Relaxed structures: Ti2TaRu3

In Ti2TaRu3, every Ru atom was replaced by Al, Co or Ag. Each began in the structure of Ti2TaRu3, and the atoms and the lattice relaxed within its symmetry.

Ti2TaCo3 (P4/mmm), held on the lattice of Ti2TaRu3, spin-polarized, relaxed in LDA (VASP):
{"group": "P4/mmm", "cell": {"a": 3.046, "c": 9.225}, "sites": [["Co", "1d", 0.5, 0.5, 0.5], ["Co", "2h", 0.5, 0.5, 0.1907], ["Ta", "1a", 0, 0, 0], ["Ti", "2g", 0, 0, 0.3362]]}
